Relaxed structures: Mo3Ir

In Mo3Ir, one Ir atom in 8 was replaced by Rh, In or Sn. All runs used one cell of 32 atoms, in which the atoms and the lattice relaxed.

Mo3Ir (Pm-3n), relaxed in SCAN+rVV10 (VASP):
{"group": "Pm-3n", "cell": {"a": 4.937}, "sites": [["Ir", "2a", 0, 0, 0], ["Mo", "6d", 0, 0.25, 0.5]]}

Rh substituting for Ir in Mo3Ir (Pm-3n), 1 in 8, relaxed in r2SCAN (our DFT code):
{"group": "Im-3", "cell": {"a": 9.931}, "sites": [["Ir", "6b", 0, 0, 0.5], ["Ir", "8c", 0.25, 0.25, 0.25], ["Mo", "24g", 0, 0.1249, 0.2499], ["Mo", "24g", 0, 0.3749, 0.2499], ["Rh", "2a", 0, 0, 0]]}

Rh substituting for Ir in Mo3Ir (Pm-3n), 1 in 8, relaxed in PBEsol (our DFT code):
{"group": "Im-3", "cell": {"a": 9.876}, "sites": [["Ir", "6b", 0, 0, 0.5], ["Ir", "8c", 0.25, 0.25, 0.25], ["Mo", "24g", 0, 0.1248, 0.2499], ["Mo", "24g", 0, 0.3749, 0.25], ["Rh", "2a", 0, 0, 0]]}

Rh substituting for Ir in Mo3Ir (Pm-3n), 1 in 8, relaxed in SCAN+rVV10 (VASP):
{"group": "Im-3", "cell": {"a": 9.873}, "sites": [["Ir", "6b", 0, 0, 0.5], ["Ir", "8c", 0.25, 0.25, 0.25], ["Mo", "24g", 0, 0.125, 0.2505], ["Mo", "24g", 0, 0.3749, 0.2497], ["Rh", "2a", 0, 0, 0]]}

Rh substituting for Ir in Mo3Ir (Pm-3n), 1 in 8, relaxed in r2SCAN+SOC (our DFT code):
{"group": "Im-3", "cell": {"a": 9.932}, "sites": [["Ir", "6b", 0, 0, 0.5], ["Ir", "8c", 0.25, 0.25, 0.25], ["Mo", "24g", 0, 0.1249, 0.25], ["Mo", "24g", 0, 0.3749, 0.25], ["Rh", "2a", 0, 0, 0]]}

Rh substituting for Ir in Mo3Ir (Pm-3n), 1 in 8, relaxed in HSE06 (our DFT code):
{"group": "Im-3", "cell": {"a": 9.879}, "sites": [["Ir", "6b", 0, 0, 0.5], ["Ir", "8c", 0.25, 0.25, 0.25], ["Mo", "24g", 0, 0.125, 0.2499], ["Mo", "24g", 0, 0.3748, 0.2497], ["Rh", "2a", 0, 0, 0]]}

In substituting for Ir in Mo3Ir (Pm-3n), 1 in 8, relaxed in r2SCAN (our DFT code):
{"group": "Im-3", "cell": {"a": 9.965}, "sites": [["In", "2a", 0, 0, 0], ["Ir", "6b", 0, 0, 0.5], ["Ir", "8c", 0.25, 0.25, 0.25], ["Mo", "24g", 0, 0.1267, 0.2534], ["Mo", "24g", 0, 0.3748, 0.2495]]}

In substituting for Ir in Mo3Ir (Pm-3n), 1 in 8, relaxed in PBEsol (our DFT code):
{"group": "Im-3", "cell": {"a": 9.909}, "sites": [["In", "2a", 0, 0, 0], ["Ir", "6b", 0, 0, 0.5], ["Ir", "8c", 0.25, 0.25, 0.25], ["Mo", "24g", 0, 0.1261, 0.2538], ["Mo", "24g", 0, 0.375, 0.2498]]}

In substituting for Ir in Mo3Ir (Pm-3n), 1 in 8, relaxed in SCAN+rVV10 (VASP):
{"group": "Im-3", "cell": {"a": 9.909}, "sites": [["In", "2a", 0, 0, 0], ["Ir", "6b", 0, 0, 0.5], ["Ir", "8c", 0.25, 0.25, 0.25], ["Mo", "24g", 0, 0.1269, 0.2537], ["Mo", "24g", 0, 0.3748, 0.2493]]}

In substituting for Ir in Mo3Ir (Pm-3n), 1 in 8, relaxed in r2SCAN+SOC (our DFT code):
{"group": "Im-3", "cell": {"a": 9.967}, "sites": [["In", "2a", 0, 0, 0], ["Ir", "6b", 0, 0, 0.5], ["Ir", "8c", 0.25, 0.25, 0.25], ["Mo", "24g", 0, 0.1267, 0.2536], ["Mo", "24g", 0, 0.3749, 0.2496]]}

In substituting for Ir in Mo3Ir (Pm-3n), 1 in 8, relaxed in HSE06 (our DFT code):
{"group": "Im-3", "cell": {"a": 9.915}, "sites": [["In", "2a", 0, 0, 0], ["Ir", "6b", 0, 0, 0.5], ["Ir", "8c", 0.25, 0.25, 0.25], ["Mo", "24g", 0, 0.1283, 0.2529], ["Mo", "24g", 0, 0.374, 0.2475]]}

Sn substituting for Ir in Mo3Ir (Pm-3n), 1 in 8, relaxed in r2SCAN (our DFT code):
{"group": "Im-3", "cell": {"a": 9.966}, "sites": [["Ir", "6b", 0, 0, 0.5], ["Ir", "8c", 0.25, 0.25, 0.25], ["Mo", "24g", 0, 0.1266, 0.2531], ["Mo", "24g", 0, 0.375, 0.2503], ["Sn", "2a", 0, 0, 0]]}

Sn substituting for Ir in Mo3Ir (Pm-3n), 1 in 8, relaxed in PBEsol (our DFT code):
{"group": "Im-3", "cell": {"a": 9.91}, "sites": [["Ir", "6b", 0, 0, 0.5], ["Ir", "8c", 0.25, 0.25, 0.25], ["Mo", "24g", 0, 0.1261, 0.2535], ["Mo", "24g", 0, 0.3751, 0.2505], ["Sn", "2a", 0, 0, 0]]}

Sn substituting for Ir in Mo3Ir (Pm-3n), 1 in 8, relaxed in SCAN+rVV10 (VASP):
{"group": "Im-3", "cell": {"a": 9.909}, "sites": [["Ir", "6b", 0, 0, 0.5], ["Ir", "8c", 0.25, 0.25, 0.25], ["Mo", "24g", 0, 0.1268, 0.2535], ["Mo", "24g", 0, 0.375, 0.2503], ["Sn", "2a", 0, 0, 0]]}

Sn substituting for Ir in Mo3Ir (Pm-3n), 1 in 8, relaxed in r2SCAN+SOC (our DFT code):
{"group": "Im-3", "cell": {"a": 9.967}, "sites": [["Ir", "6b", 0, 0, 0.5], ["Ir", "8c", 0.25, 0.25, 0.25], ["Mo", "24g", 0, 0.1266, 0.2534], ["Mo", "24g", 0, 0.375, 0.2503], ["Sn", "2a", 0, 0, 0]]}

Sn substituting for Ir in Mo3Ir (Pm-3n), 1 in 8, relaxed in HSE06 (our DFT code):
{"group": "Im-3", "cell": {"a": 9.913}, "sites": [["Ir", "6b", 0, 0, 0.5], ["Ir", "8c", 0.25, 0.25, 0.25], ["Mo", "24g", 0, 0.1279, 0.2526], ["Mo", "24g", 0, 0.3742, 0.2486], ["Sn", "2a", 0, 0, 0]]}
